Computed properties of Pt3Se2S6 (P1)

Pt3Se2S6 was derived from Ni3O8 (R-3) by replacing Ni by Pt, then replacing O by Se, then replacing 75% of the Se by S in an ordered pattern.

Our DFT code relaxed the cell in r2SCAN, with our DFT code's soft PAW datasets, plane waves to 500 eV, Gaussian smearing of 0.1 eV. A copy was also relaxed with the hybrid HSE06 (our DFT code) and PBEsol (our DFT code).

Computing times, on virtual CPUs of a shared AMD EPYC server
Method | k-points | One run
r2SCAN (our DFT code) | 6×6×6 | 4.8 min on 1 CPU
PBEsol (our DFT code) | 6×6×6 | 2.8 min on 1 CPU
LAK (VASP) | 6×6×6 | not given
HSE06 (our DFT code) | 6×6×6 | 5.2 min on 16 CPUs
One run is the wall time to compute the 11-atom cell from scratch, at fixed geometry with those k-points, plus any analysis of its bands, orbitals and charges, which differs between methods.

The formation energy's elemental references include the S8 molecule. HSE06 tends to make a metal's bands too wide and its moments too large, so a GGA is often nearer to measurement. The density of states is a broadened average over interpolated bands, and can be 20% or more from the value at the Fermi level itself.

The crystal is triclinic (P1). Its primitive cell in fractional coordinates:
a, b, c = 5.935, 5.905, 5.879 Å; α, β, γ = 88.96°, 89.82°, 89.48°
S 0.1348 0.1348 0.1345
S 0.849 0.8519 0.8524
S 0.0942 0.3958 0.6087
S 0.9076 0.607 0.3932
S 0.6153 0.1043 0.3886
S 0.3897 0.6137 0.1077
Se 0.3898 0.8868 0.6124
Se 0.6123 0.3954 0.8875
Pt 0.9982 0.0041 0.4978
Pt 0.4997 0.0021 0.0104
Pt 0.0094 0.5038 0.0067

At 0 K, r2SCAN finds no imaginary vibration at the zone centre.

Formation energy (eV/atom): r2SCAN gives −0.205, HSE06 gives −0.146, PBEsol gives −0.230
Volume per atom (Å³): r2SCAN gives 18.72, HSE06 gives 18.40, PBEsol gives 17.93
Bulk modulus (GPa): PBEsol gives 81
Density of states within 0.4 eV of E_F (states/eV per atom): r2SCAN gives 0.43, HSE06 gives 0.28, PBEsol gives 0.44
Shear modulus (GPa): PBEsol gives 38
Debye temperature from elasticity (K): PBEsol gives 281

It has no band gap in r2SCAN, and the states at the Fermi level are mainly S p and Pt d. It has none in HSE06 either.